Hexagonal La2Ni2GeP from first principles

La2Ni2GeP was built from La2Ni2AsP (P-6m2) by replacing As by Ge.

Our DFT code relaxed the cell in r2SCAN, with our DFT code's soft PAW datasets, plane waves to 500 eV, Gaussian smearing of 0.1 eV. A copy was also relaxed with the hybrid HSE06 (our DFT code).

Computing times, on virtual CPUs of a shared Intel Xeon server
Method | k-points | One run
r2SCAN (our DFT code) | 11×11×5 | 2.1 min on 1 CPU
LAK (VASP) | 11×11×5 | not given
HSE06 (our DFT code) | 9×9×4 | 2 min on 4 CPUs
HISS (our DFT code) | 9×9×4 | 2.3 min on 4 CPUs
PBEsol+DMFT (w2dynamics) | 14×14×6 | not given
One run is the wall time to compute the 6-atom cell from scratch, at fixed geometry with those k-points, plus any analysis of its bands, orbitals and charges, which differs between methods. DMFT's k-points and times are for primitive cells, which can have fewer atoms, and one run covers its bands and all the iterations of its loop.

The properties listed below are for a state with no moment on Ni. The formation energy's elemental references include orthorhombic P. The plasma energy is the unscreened one, from the bands' slopes on the Fermi surface, which was sampled on a fine grid of its own, and not on the k-mesh. It is not the plasmon's energy, which is shifted by transitions between bands. Among metals that have been measured, Drude fits to optical data mostly come within 10% of such values for simple and noble metals. They are up to about 40% lower for transition metals and their compounds, and lower still for strongly correlated ones. The mean over directions is a root mean square, and can be far from the value in any one direction: here the values in the basal plane and along c differ by a factor of up to 4.1. The resistivity is only the part that phonons cause in a perfect, ordered crystal, by the Boltzmann equation with harmonic phonons and no thermal expansion. In tests, half of 74 compounds measured 1.1 to 2 times r2SCAN's value, or 1.2 to 2.1 times PBEsol's, in part from their defects. A quarter measured more, carbides often several times as much, and a few about a third less than was computed. The mean over directions is the inverse of the mean conductivity, and is near a polycrystal's value. HSE06 tends to make a metal's bands too wide and its moments too large, so a GGA is often nearer to measurement.

Formation energy (eV/atom): r2SCAN gives −1.009, HSE06 gives −1.034
Volume per atom (Å³): r2SCAN gives 20.19, HSE06 gives 20.11
Resistivity from phonons at 300 K (mean over directions), in μΩ cm: r2SCAN gives 49.5
Drude plasma energy (mean over directions), in eV: r2SCAN gives 2.90

It has no band gap in r2SCAN. It has none in HSE06 or HISS either. Dynamical mean-field theory (PBEsol+DMFT in w2dynamics; U = 8.5 eV and J = 0.93 eV on Ni d; a static U of 2 eV on P p; no 4f states) describes the paramagnet at 600 K. Such results depend on U and J, and some true Mott insulators stay metals. The paramagnet is a Fermi liquid. It has a mass enhancement of 1.2 and no large unscreened d moment.

At 0 K, r2SCAN finds no imaginary vibration in a supercell of 192 atoms.

data_La2Ni2GeP
_symmetry_space_group_name_H-M 'P-6m2'
_symmetry_Int_Tables_number 187
_cell_length_a 4.081
_cell_length_b 4.081
_cell_length_c 8.4
_cell_angle_alpha 90
_cell_angle_beta 90
_cell_angle_gamma 120
loop_
_atom_site_label
_atom_site_fract_x
_atom_site_fract_y
_atom_site_fract_z
P1 0.6667 0.3333 0
Ni1 0.3333 0.6667 0
Ni2 0.6667 0.3333 0.5
Ge1 0.3333 0.6667 0.5
La1 0 0 0.2433